Relaxed structures: ZnO

In ZnO, one Zn atom in 27 was replaced by Cr or Sb. All runs used one cell of 54 atoms, in which the atoms and the lattice relaxed.

Sb substituting for Zn in ZnO (Fm-3m), 1 in 27, relaxed in PBE (VASP):
{"group": "Fm-3m", "cell": {"a": 13.142}, "sites": [["O", "4b", 0, 0, 0.5], ["O", "24e", 0, 0, 0.1737], ["O", "32f", 0.166, 0.166, 0.166], ["O", "48i", 0, 0.1666, 0.3334], ["Sb", "4a", 0, 0, 0], ["Zn", "24e", 0, 0, 0.3351], ["Zn", "32f", 0.1668, 0.1668, 0.3332], ["Zn", "48h", 0, 0.1705, 0.1705]]}
